Computed properties of Zr4C3N (P4/mmm)

Zr4C3N was derived from Hf4C3N (P4/mmm; itself made from HfC by substitution) by replacing Hf by Zr.

The geometry is from r2SCAN (our DFT code, 500 eV cutoff) under symmetry constraints. Values from PBEsol (our DFT code) follow a separate relaxation.

Computing times, on virtual CPUs of a shared AMD EPYC server
Method | k-points | One run
r2SCAN (our DFT code) | 11×11×4 | 38 s on 1 CPU
PBEsol (our DFT code) | 11×11×4 | 22 s on 1 CPU
rSCAN (GPAW) | 11×11×4 | not given
MS0 (VASP) | 11×11×4 | not given
HSE06 (our DFT code) | 9×9×3 | 52 s on 2 CPUs
HSE12 (our DFT code) | 9×9×3 | 53 s on 2 CPUs
One run is the wall time to compute the 8-atom cell from scratch, at fixed geometry with those k-points, plus any analysis of its bands, orbitals and charges, which differs between methods.

The formation energy's elemental references include diamond-cubic C. The resistivity is only the part that phonons cause in a perfect, ordered crystal, by the Boltzmann equation with harmonic phonons and no thermal expansion. In tests, half of 74 compounds measured 1.1 to 2 times r2SCAN's value, or 1.2 to 2.1 times PBEsol's, in part from their defects. A quarter measured more, carbides often several times as much, and a few about a third less than was computed. The mean over directions is the inverse of the mean conductivity, and is near a polycrystal's value.

The crystal is tetragonal (P4/mmm). Its primitive cell in JSON:
{"lattice_angstrom": [[3.3085, 0.0, 0.0], [0.0, 3.3085, 0.0], [0.0, 0.0, 9.3736]], "species": ["C", "C", "C", "N", "Zr", "Zr", "Zr", "Zr"], "fractional": [[0.5, 0.5, 0.2458], [0.0, 0.0, 0.5], [0.5, 0.5, 0.7542], [0.0, 0.0, 0.0], [0.0, 0.0, 0.7487], [0.5, 0.5, 0.0], [0.0, 0.0, 0.2513], [0.5, 0.5, 0.5]]}

At 0 K, r2SCAN finds no imaginary vibration in a supercell of 256 atoms.

Property | r2SCAN | PBEsol
Formation energy (eV/atom) | −1.324 | −1.213
Volume per atom (Å³) | 12.83 | 12.50
Resistivity from phonons at 300 K (mean over directions), in μΩ cm | 18.5 | 18.7
Bulk modulus (GPa) | n/a | 245

It has no band gap in r2SCAN, and the states at the Fermi level are mainly Zr d and C p. It has none in HSE06 or HSE12 either.